Sc8Pt6SnGe (Fmm2)

This crystal was derived from La4Pt3Ge (Pmm2) by replacing La by Sc, then replacing 50% of the Ge by Sn in an ordered pattern.

VASP relaxed the cell in r2SCAN, with PBE PAW potentials (Sc_sv, Ge_d, Sn_d, Pt), a 500 eV cutoff, Gaussian smearing of 0.1 eV. A copy was also relaxed with PBEsol (VASP), the machine-learned potential PET-OMat-S and TM (VASP).

Computing times, on virtual CPUs of a shared Intel Xeon server
Method | k-points | One run
r2SCAN (VASP) | 6×6×6 | 4.9 min on 16 CPUs
PBEsol (VASP) | 6×6×6 | 3.3 min on 12 CPUs
r2SCAN+rVV10 (VASP) | 6×6×6 | 7.8 min on 12 CPUs
TM (VASP) | 6×6×6 | 23 min on 16 CPUs
PET-OMat-S | n/a | under 1 s on 1 CPU
One run is the wall time to compute the 16-atom cell from scratch, at fixed geometry with those k-points, plus any analysis of its bands, orbitals and charges, which differs between methods.

TM is Tao and Mo's meta-GGA, which comes from an expansion of the density matrix. The density of states is a broadened average over interpolated bands, and can be 20% or more from the value at the Fermi level itself.

The crystal is orthorhombic, Fmm2 (No. 42), with a = 6.938 Å, b = 8.712 Å, c = 20.434 Å. Its sites are Sn 4a (0, 0, 0.9725); Ge 4a (0, 0, 0.4711); Sc 8b (1/4, 1/4, 0.0045), 8d (0.248, 0, 0.3537), 8c (0, 0.245, 0.2509), 4a (0, 0, 0.6125), 4a (0, 0, 0.1197); Pt 8b (1/4, 1/4, 0.1361), 8d (0.262, 0, 0.2241), 8c (0, 0.245, 0.3878).

At 0 K, PET-OMat-S finds it unstable, with imaginary vibration at the zone centre (down to 30i cm⁻¹). Its r2SCAN energy of mixing from Sc4Pt3Ge and Sc4Pt3Sn in the Pmm2 structure is +6 meV/atom.

Property | Method and value
Formation energy (eV/atom) | r2SCAN gives −1.166, PBEsol gives −1.069, PET-OMat-S gives −1.073, TM gives −0.999
Volume per atom (Å³) | r2SCAN gives 19.30, PBEsol gives 18.72, PET-OMat-S gives 19.49, TM gives 18.89
Density of states within 0.4 eV of E_F (states/eV per atom) | r2SCAN gives 0.64, PBEsol gives 0.67, TM gives 0.67

It has no band gap in r2SCAN.